Zr2TiMo3N6 (P312)

The starting structure is that of MoN (P6_3/mmc), with 1/3 of the Mo replaced by Zr and 1/6 of the Mo replaced by Ti in one ordered arrangement.

Method
The geometry is from r2SCAN (our DFT code, 500 eV cutoff) under symmetry constraints. Values from the hybrid HSE06 (our DFT code) and PBEsol (our DFT code) follow a separate relaxation.

Computing times, on virtual CPUs of a shared AMD EPYC server
Method | k-points | One run
r2SCAN (our DFT code) | 8×8×6 | 62 s on 1 CPU
r2SCAN (VASP) | 8×8×6 | not given
PBEsol (our DFT code) | 8×8×6 | 42 s on 1 CPU
MGGAC (VASP) | 8×8×6 | not given
r2SCAN+SOC (our DFT code) | 8×8×6 | 1.9 min on 2 CPUs
HSE06 (our DFT code) | 8×8×6 | 2.2 min on 8 CPUs
One run is the wall time to compute the 12-atom cell from scratch, at fixed geometry with those k-points, plus any analysis of its bands, orbitals and charges, which differs between methods.

HSE06 tends to make a metal's bands too wide and its moments too large, so a GGA is often nearer to measurement. The density of states is a broadened average over interpolated bands, and can be 20% or more from the value at the Fermi level itself.

Properties
Formation energy (eV/atom): r2SCAN gives −1.040, HSE06 gives −0.930, PBEsol gives −1.091
Volume per atom (Å³): r2SCAN gives 10.66, HSE06 gives 10.45, PBEsol gives 10.43
Bulk modulus (GPa): PBEsol gives 314
Density of states within 0.4 eV of E_F (states/eV per atom): r2SCAN gives 0.33, HSE06 gives 0.24, PBEsol gives 0.33

It has no band gap in r2SCAN. It has none in HSE06 either. Local-orbital LDA in the program SIESTA disagrees on the formation energy, giving −1.554 eV/atom.

Stability
At 0 K, PBEsol finds no imaginary vibration at the zone centre, though HSE06 finds it unstable, with imaginary vibration at the zone centre (down to 153i cm⁻¹).

Structure
The crystal is trigonal (P312). Its primitive cell in POSCAR format:
Zr2TiMo3N6
1.0
5.079 0 0
-2.5395 4.3985 0
0 0 5.7263
N Ti Zr Mo
6 1 2 3
Direct
0.3345 0.0064 0.2369
0.3345 0.328 0.7631
0.672 0.6655 0.2369
0.672 0.0064 0.7631
0.9936 0.328 0.2369
0.9936 0.6655 0.7631
0 0 0
0 0 0.5
0.3333 0.6667 0.5
0.3333 0.6667 0
0.6667 0.3333 0
0.6667 0.3333 0.5